Relaxed structures: Pt3SeS3Te2

Biaxial strain was applied to Pt3SeS3Te2 in the (0001) plane. Positive strain is tensile. Indices refer to the conventional cell of the ordered crystal (P3m1). The atoms and the rest of the lattice relaxed, so that the only stress is the imposed one.

Pt3SeS3Te2 (P3m1), relaxed in HSE06+D3(BJ):
{"group": "P3m1", "cell": {"a": 3.732, "c": 14.067}, "sites": [["Pt", "1b", "1/3", "2/3", 0.0032], ["Pt", "1b", "1/3", "2/3", 0.3229], ["Pt", "1b", "1/3", "2/3", 0.6638], ["S", "1a", 0, 0, 0.5811], ["S", "1a", 0, 0, 0.9254], ["S", "1c", "2/3", "1/3", 0.0826], ["Se", "1a", 0, 0, 0.2307], ["Te", "1c", "2/3", "1/3", 0.4247], ["Te", "1c", "2/3", "1/3", 0.7655]]}

Pt3SeS3Te2 (P3m1), -2.4% biaxial strain in the (0001) plane, relaxed in r2SCAN+D3(BJ):
{"group": "P3m1", "cell": {"a": 3.668, "c": 15.941}, "sites": [["Pt", "1b", "1/3", "2/3", 0.0106], ["Pt", "1b", "1/3", "2/3", 0.323], ["Pt", "1b", "1/3", "2/3", 0.6572], ["S", "1a", 0, 0, 0.5802], ["S", "1a", 0, 0, 0.9372], ["S", "1c", "2/3", "1/3", 0.0839], ["Se", "1a", 0, 0, 0.2369], ["Te", "1c", "2/3", "1/3", 0.418], ["Te", "1c", "2/3", "1/3", 0.753]]}

Pt3SeS3Te2 (P3m1), -2.4% biaxial strain in the (0001) plane, relaxed in rVV10:
{"group": "P3m1", "cell": {"a": 3.748, "c": 15.883}, "sites": [["Pt", "1b", "1/3", "2/3", 0.0072], ["Pt", "1b", "1/3", "2/3", 0.3226], ["Pt", "1b", "1/3", "2/3", 0.6607], ["S", "1a", 0, 0, 0.5818], ["S", "1a", 0, 0, 0.9323], ["S", "1c", "2/3", "1/3", 0.0825], ["Se", "1a", 0, 0, 0.2344], ["Te", "1c", "2/3", "1/3", 0.4202], ["Te", "1c", "2/3", "1/3", 0.7583]]}

Pt3SeS3Te2 (P3m1), -2.4% biaxial strain in the (0001) plane, relaxed in HSE06+D3(BJ) (doubtful: it relaxed to a cell whose proportions differ from the given one's by over 8%):
{"group": "P3m1", "cell": {"a": 3.643, "c": 14.64}, "sites": [["Pt", "1b", "1/3", "2/3", 0.0062], ["Pt", "1b", "1/3", "2/3", 0.3226], ["Pt", "1b", "1/3", "2/3", 0.6609], ["S", "1a", 0, 0, 0.5786], ["S", "1a", 0, 0, 0.9281], ["S", "1c", "2/3", "1/3", 0.0853], ["Se", "1a", 0, 0, 0.2306], ["Te", "1c", "2/3", "1/3", 0.4245], ["Te", "1c", "2/3", "1/3", 0.7631]]}

Pt3SeS3Te2 (P3m1), -1.2% biaxial strain in the (0001) plane, relaxed in r2SCAN+D3(BJ):
{"group": "P3m1", "cell": {"a": 3.713, "c": 15.508}, "sites": [["Pt", "1b", "1/3", "2/3", 0.0084], ["Pt", "1b", "1/3", "2/3", 0.3236], ["Pt", "1b", "1/3", "2/3", 0.6589], ["S", "1a", 0, 0, 0.5809], ["S", "1a", 0, 0, 0.9346], ["S", "1c", "2/3", "1/3", 0.0826], ["Se", "1a", 0, 0, 0.2366], ["Te", "1c", "2/3", "1/3", 0.4193], ["Te", "1c", "2/3", "1/3", 0.7551]]}

Pt3SeS3Te2 (P3m1), -1.2% biaxial strain in the (0001) plane, relaxed in rVV10:
{"group": "P3m1", "cell": {"a": 3.794, "c": 15.53}, "sites": [["Pt", "1b", "1/3", "2/3", 0.0055], ["Pt", "1b", "1/3", "2/3", 0.3228], ["Pt", "1b", "1/3", "2/3", 0.6624], ["S", "1a", 0, 0, 0.5828], ["S", "1a", 0, 0, 0.9305], ["S", "1c", "2/3", "1/3", 0.0813], ["Se", "1a", 0, 0, 0.2341], ["Te", "1c", "2/3", "1/3", 0.4206], ["Te", "1c", "2/3", "1/3", 0.76]]}

Pt3SeS3Te2 (P3m1), -1.2% biaxial strain in the (0001) plane, relaxed in HSE06+D3(BJ):
{"group": "P3m1", "cell": {"a": 3.687, "c": 14.33}, "sites": [["Pt", "1b", "1/3", "2/3", 0.0044], ["Pt", "1b", "1/3", "2/3", 0.3227], ["Pt", "1b", "1/3", "2/3", 0.6627], ["S", "1a", 0, 0, 0.5801], ["S", "1a", 0, 0, 0.9263], ["S", "1c", "2/3", "1/3", 0.0838], ["Se", "1a", 0, 0, 0.2305], ["Te", "1c", "2/3", "1/3", 0.4247], ["Te", "1c", "2/3", "1/3", 0.7648]]}

Pt3SeS3Te2 (P3m1), +1.2% biaxial strain in the (0001) plane, relaxed in r2SCAN+D3(BJ):
{"group": "P3m1", "cell": {"a": 3.803, "c": 14.72}, "sites": [["Pt", "1b", "1/3", "2/3", 0.0037], ["Pt", "1b", "1/3", "2/3", 0.3237], ["Pt", "1b", "1/3", "2/3", 0.6638], ["S", "1a", 0, 0, 0.5839], ["S", "1a", 0, 0, 0.9291], ["S", "1c", "2/3", "1/3", 0.0793], ["Se", "1a", 0, 0, 0.2352], ["Te", "1c", "2/3", "1/3", 0.4206], ["Te", "1c", "2/3", "1/3", 0.7606]]}

Pt3SeS3Te2 (P3m1), +1.2% biaxial strain in the (0001) plane, relaxed in rVV10:
{"group": "P3m1", "cell": {"a": 3.886, "c": 14.942}, "sites": [["Pt", "1b", "1/3", "2/3", 0.0034], ["Pt", "1b", "1/3", "2/3", 0.3233], ["Pt", "1b", "1/3", "2/3", 0.6645], ["S", "1a", 0, 0, 0.5842], ["S", "1a", 0, 0, 0.9283], ["S", "1c", "2/3", "1/3", 0.0795], ["Se", "1a", 0, 0, 0.2342], ["Te", "1c", "2/3", "1/3", 0.4209], ["Te", "1c", "2/3", "1/3", 0.7617]]}

Pt3SeS3Te2 (P3m1), +1.2% biaxial strain in the (0001) plane, relaxed in HSE06+D3(BJ):
{"group": "P3m1", "cell": {"a": 3.777, "c": 13.83}, "sites": [["Pt", "1b", "1/3", "2/3", 0.0026], ["Pt", "1b", "1/3", "2/3", 0.323], ["Pt", "1b", "1/3", "2/3", 0.6644], ["S", "1a", 0, 0, 0.5819], ["S", "1a", 0, 0, 0.925], ["S", "1c", "2/3", "1/3", 0.0817], ["Se", "1a", 0, 0, 0.231], ["Te", "1c", "2/3", "1/3", 0.4246], ["Te", "1c", "2/3", "1/3", 0.7658]]}

Pt3SeS3Te2 (P3m1), +2.4% biaxial strain in the (0001) plane, relaxed in r2SCAN+D3(BJ):
{"group": "P3m1", "cell": {"a": 3.848, "c": 14.429}, "sites": [["Pt", "1b", "1/3", "2/3", 0.0026], ["Pt", "1b", "1/3", "2/3", 0.3238], ["Pt", "1b", "1/3", "2/3", 0.6649], ["S", "1a", 0, 0, 0.5848], ["S", "1a", 0, 0, 0.928], ["S", "1c", "2/3", "1/3", 0.0783], ["Se", "1a", 0, 0, 0.2351], ["Te", "1c", "2/3", "1/3", 0.4208], ["Te", "1c", "2/3", "1/3", 0.7617]]}

Pt3SeS3Te2 (P3m1), +2.4% biaxial strain in the (0001) plane, relaxed in rVV10:
{"group": "P3m1", "cell": {"a": 3.932, "c": 14.691}, "sites": [["Pt", "1b", "1/3", "2/3", 0.0028], ["Pt", "1b", "1/3", "2/3", 0.3235], ["Pt", "1b", "1/3", "2/3", 0.6651], ["S", "1a", 0, 0, 0.5847], ["S", "1a", 0, 0, 0.9278], ["S", "1c", "2/3", "1/3", 0.0788], ["Se", "1a", 0, 0, 0.2344], ["Te", "1c", "2/3", "1/3", 0.4208], ["Te", "1c", "2/3", "1/3", 0.7621]]}

Pt3SeS3Te2 (P3m1), +2.4% biaxial strain in the (0001) plane, relaxed in HSE06+D3(BJ):
{"group": "P3m1", "cell": {"a": 3.822, "c": 13.626}, "sites": [["Pt", "1b", "1/3", "2/3", 0.0021], ["Pt", "1b", "1/3", "2/3", 0.3231], ["Pt", "1b", "1/3", "2/3", 0.6649], ["S", "1a", 0, 0, 0.5826], ["S", "1a", 0, 0, 0.925], ["S", "1c", "2/3", "1/3", 0.0808], ["Se", "1a", 0, 0, 0.2315], ["Te", "1c", "2/3", "1/3", 0.4242], ["Te", "1c", "2/3", "1/3", 0.7658]]}

Pt3SeS3Te2 (P3m1), +2.4% biaxial strain in the (0001) plane, other dimensions held, relaxed in r2SCAN+D3(BJ):
{"group": "P3m1", "cell": {"a": 3.848, "c": 15.076}, "sites": [["Pt", "1b", "1/3", "2/3", 0.0043], ["Pt", "1b", "1/3", "2/3", 0.3248], ["Pt", "1b", "1/3", "2/3", 0.6627], ["S", "1a", 0, 0, 0.5855], ["S", "1a", 0, 0, 0.9325], ["S", "1c", "2/3", "1/3", 0.077], ["Se", "1a", 0, 0, 0.2392], ["Te", "1c", "2/3", "1/3", 0.4181], ["Te", "1c", "2/3", "1/3", 0.756]]}

Pt3SeS3Te2 (P3m1), +2.4% biaxial strain in the (0001) plane, other dimensions held, relaxed in rVV10:
{"group": "P3m1", "cell": {"a": 3.932, "c": 15.215}, "sites": [["Pt", "1b", "1/3", "2/3", 0.0034], ["Pt", "1b", "1/3", "2/3", 0.324], ["Pt", "1b", "1/3", "2/3", 0.6643], ["S", "1a", 0, 0, 0.586], ["S", "1a", 0, 0, 0.9305], ["S", "1c", "2/3", "1/3", 0.0772], ["Se", "1a", 0, 0, 0.2372], ["Te", "1c", "2/3", "1/3", 0.4187], ["Te", "1c", "2/3", "1/3", 0.7586]]}

Pt3SeS3Te2 (P3m1), +2.4% biaxial strain in the (0001) plane, other dimensions held, relaxed in HSE06+D3(BJ):
{"group": "P3m1", "cell": {"a": 3.822, "c": 14.066}, "sites": [["Pt", "1b", "1/3", "2/3", 0.0023], ["Pt", "1b", "1/3", "2/3", 0.324], ["Pt", "1b", "1/3", "2/3", 0.6642], ["S", "1a", 0, 0, 0.5836], ["S", "1a", 0, 0, 0.9268], ["S", "1c", "2/3", "1/3", 0.0792], ["Se", "1a", 0, 0, 0.2343], ["Te", "1c", "2/3", "1/3", 0.4228], ["Te", "1c", "2/3", "1/3", 0.7628]]}
